Relaxed structures: GeSe

Sheets with different numbers of (100) layers were taken from layered GeSe, stacked as in the bulk. Each sheet stands free in vacuum, and its atoms and in-plane lattice relaxed.

A sheet of GeSe (Pnma), 1 layer, relaxed in r2SCAN+rVV10 (VASP) (doubtful: it relaxed to a cell whose proportions differ from the given one's by over 8%):
4
Lattice="3.7854 0 0 0 4.5878 0 0 0 15.7573" pbc="T T F"
Ge 2.839 4.035 6.586
Se 0.946 2.305 6.708
Se 2.839 0.011 9.05
Ge 0.946 1.741 9.171

A sheet of GeSe (Pnma), 2 layers, relaxed in r2SCAN+rVV10 (VASP):
8
Lattice="3.7994 0 0 0 4.5468 0 0 0 21.2942" pbc="T T F"
Ge 2.85 4.059 6.572
Se 0.95 2.344 6.751
Se 2.85 0.062 9.039
Ge 0.95 1.776 9.237
Ge 2.85 2.771 12.058
Se 0.95 4.485 12.255
Se 2.85 2.203 14.543
Ge 0.95 0.488 14.722

A sheet of GeSe (Pnma), 3 layers, relaxed in r2SCAN+rVV10 (VASP):
12
Lattice="3.7999 0 0 0 4.5413 0 0 0 26.8311" pbc="T T F"
Ge 2.85 4.034 6.592
Se 0.95 2.318 6.774
Se 2.85 0.036 9.062
Ge 0.95 1.751 9.264
Ge 2.85 2.761 12.036
Se 0.95 4.458 12.302
Se 2.85 2.187 14.53
Ge 0.95 0.491 14.795
Ge 2.85 4.022 17.567
Se 0.95 2.307 17.769
Se 2.85 0.047 20.057
Ge 0.95 1.763 20.239
